Relaxed structures: LaTaO4

In LaTaO4, a fraction x of the Ta atoms was replaced by Nb. Every composition used one cell of 12 atoms with 2 of these sites, and the atoms and the lattice relaxed.

La2TaNbO8 (Cm), relaxed in r2SCAN:
{"group": "Cm", "cell": {"a": 14.673, "b": 3.951, "c": 5.664, "beta": 90.13}, "sites": [["La", "2a", 0.1699, 0, 0.985], ["La", "2a", 0.3286, 0.5, 0.4869], ["Nb", "2a", 0.0851, 0.5, 0.5343], ["O", "2a", 0.0317, 0.5, 0.8842], ["O", "2a", 0.0863, 0, 0.573], ["O", "2a", 0.163, 0.5, 0.2716], ["O", "2a", 0.1997, 0.5, 0.7434], ["O", "2a", 0.3005, 0, 0.2402], ["O", "2a", 0.3376, 0, 0.7672], ["O", "2a", 0.4138, 0.5, 0.0708], ["O", "2a", 0.4691, 0, 0.3807], ["Ta", "2a", 0.4148, 0, 0.0347]]}
